Orthorhombic RhCo from first principles

The starting structure is that of Co (P6_3/mmc), with 1/2 of the Co replaced by Rh in one ordered arrangement.

Method
Structure relaxed by LDA in the program VASP. Also run on that structure: r2SCAN (VASP). Relaxed separately: the machine-learned potential SevenNet-0.

Computing times, on virtual CPUs of a shared server
Method | k-points | One run
LDA (VASP) | 13×8×8 | 1.9 min on 2 CPUs
r2SCAN (VASP) | 13×8×8 | 4.6 min on 4 CPUs
SevenNet-0 | n/a | under 1 s on 1 CPU
One run is the wall time to compute the 4-atom cell from scratch, at fixed geometry with those k-points, plus any analysis of its bands, orbitals and charges, which differs between methods.

The density of states is a broadened average over interpolated bands, and can be 20% or more from the value at the Fermi level itself. The Fermi velocity is from interpolated bands, which at times puts it 10 to 20% too low. Bulk RhCo was computed with parallel spins. At its relaxed geometry under LDA, the lower of two antiparallel starts ends within 15 meV per magnetic atom, so the true order is left open.

Structure
Orthorhombic, Pmmn (No. 59, origin choice 1), with a = 2.590 Å, b = 4.142 Å, c = 4.405 Å
Co 2a (0, 0, 0.421)
Rh 2b (0, 1/2, 0.090)

Stability
At 0 K, LDA finds no imaginary vibration at the zone centre. In LDA it is unstable against its elements.

Properties
Formation energy (eV/atom): LDA gives 0.083, SevenNet-0 gives 0.071
Spin moment per atom (μB): LDA gives 0.83, r2SCAN gives 1.25
Volume per atom (Å³): LDA gives 11.81, SevenNet-0 gives 12.69
Bulk modulus (GPa): LDA gives 270, SevenNet-0 gives 178
Density of states at E_F (states/eV per atom): LDA gives 1.42, r2SCAN gives 0.89
Shear modulus (GPa): LDA gives 122, SevenNet-0 gives 50
Debye temperature from elasticity (K): LDA gives 478, SevenNet-0 gives 312
Highest phonon at Γ (cm⁻¹): LDA gives 289, SevenNet-0 gives 251
Mean Fermi velocity (10⁵ m/s): LDA gives 2.7, r2SCAN gives 3.3

It has no band gap in LDA, and the states at the Fermi level are mainly Co d and Rh d.

Experiment
A sample of this composition has been made, with a cell that fits Fm-3m (Koester and Horn, 1952).